Trigonal TaMo3Se3Te5 from first principles

This crystal was derived from WMo3Se3Te5 (P3m1; itself made from MoTe2 by substitution) by replacing W by Ta.

Method
The geometry is from rev-vdW-DF2 (VASP, 450 eV cutoff) under symmetry constraints.

Computing times, on virtual CPUs of a shared Intel Xeon server
Method | k-points | One run
rev-vdW-DF2 (VASP) | 11×11×1 | not given
r2SCAN (GPAW) | 11×11×1 | 3.2 min on 8 CPUs
One run is the wall time to compute the 12-atom cell from scratch, at fixed geometry with those k-points, plus any analysis of its bands, orbitals and charges, which differs between methods.

The density of states is a broadened average over interpolated bands, and can be 20% or more from the value at the Fermi level itself.

Structure
The crystal is trigonal (P3m1). Its primitive cell in POSCAR format:
TaMo3Se3Te5
1.0
1.7399 -3.0135 0
1.7399 3.0135 0
0 0 27.1671
Se Mo Te Ta
3 3 5 1
Direct
0 0 0.0532
0 0 0.6944
0.3333 0.6667 0.9408
0.3333 0.6667 0.1118
0.3333 0.6667 0.6355
0 0 0.8821
0.3333 0.6667 0.3032
0 0 0.1801
0.3333 0.6667 0.4442
0.3333 0.6667 0.8138
0 0 0.5673
0 0 0.3737

Properties
Property | rev-vdW-DF2
Formation energy (eV/atom) | −0.387
Volume per atom (Å³) | 23.74
Density of states within 0.4 eV of E_F (states/eV per atom) | 0.30

It has no band gap in rev-vdW-DF2, and the states at the Fermi level are mainly Ta d and Te p.